Relaxed structures: LaMnAu2

In LaMnAu2, every Au atom was replaced by Cu, Zn or Ag. Each began in the structure of LaMnAu2, and the atoms and the lattice relaxed within its symmetry.

LaMnZn2 (P4/mmm), held on the lattice of LaMnAu2, spin-polarized, relaxed in PBEsol (VASP):
{"group": "P4/mmm", "cell": {"a": 3.331, "c": 7.216}, "sites": [["La", "1b", 0, 0, 0.5], ["Mn", "1a", 0, 0, 0], ["Zn", "2h", 0.5, 0.5, 0.1825]]}
